Relaxed structures: TiO2

Films of TiO2 with (001) faces were cut to different thicknesses. Each has the bulk's composition, and bare surfaces. The in-plane lattice was held at the bulk's, and all atoms relaxed.

The (001) surface of TiO2 (P42/mnm), 4.4 Å film, relaxed in PBE (Quantum ESPRESSO):
9
Lattice="4.646 0 0 0 4.646 0 0 0 15.9652" pbc="T T F"
O 1.318 1.318 6.541
O 3.328 3.328 6.541
Ti 0 0 6.628
O 3.742 0.904 7.983
Ti 2.323 2.323 7.983
O 0.904 3.742 7.983
Ti 0 0 9.337
O 1.318 1.318 9.424
O 3.328 3.328 9.424

The (001) surface of TiO2 (P42/mnm), 5.9 Å film, relaxed in PBE (Quantum ESPRESSO):
12
Lattice="4.646 0 0 0 4.646 0 0 0 17.4477" pbc="T T F"
O 1.302 1.302 6.356
O 3.344 3.344 6.356
Ti 0 0 6.893
Ti 2.323 2.323 7.459
O 3.665 0.981 8.006
O 0.981 3.665 8.006
O 1.342 1.342 9.442
O 3.304 3.304 9.442
Ti 0 0 9.989
Ti 2.323 2.323 10.555
O 3.625 1.021 11.092
O 1.021 3.625 11.092

The (001) surface of TiO2 (P42/mnm), 7.4 Å film, relaxed in PBE (Quantum ESPRESSO):
15
Lattice="4.646 0 0 0 4.646 0 0 0 18.9303" pbc="T T F"
O 1.33 1.33 6.49
O 3.316 3.316 6.49
Ti 0 0 6.707
Ti 2.323 2.323 7.789
O 3.736 0.91 7.979
O 0.91 3.736 7.979
Ti 0 0 9.465
O 1.404 1.404 9.465
O 3.242 3.242 9.465
O 3.736 0.91 10.951
O 0.91 3.736 10.951
Ti 2.323 2.323 11.142
Ti 0 0 12.223
O 1.33 1.33 12.44
O 3.316 3.316 12.44

The (001) surface of TiO2 (P42/mnm), 8.9 Å film, relaxed in PBE (Quantum ESPRESSO):
18
Lattice="4.646 0 0 0 4.646 0 0 0 20.4129" pbc="T T F"
O 1.318 1.318 6.365
O 3.328 3.328 6.365
Ti 0 0 6.811
Ti 2.323 2.323 7.517
O 3.695 0.951 7.973
O 0.951 3.695 7.973
O 1.386 1.386 9.408
O 3.26 3.26 9.408
Ti 0 0 9.773
Ti 2.323 2.323 10.64
O 3.709 0.937 11.005
O 0.937 3.709 11.005
O 1.372 1.372 12.44
O 3.274 3.274 12.44
Ti 0 0 12.896
Ti 2.323 2.323 13.602
O 3.641 1.005 14.048
O 1.005 3.641 14.048
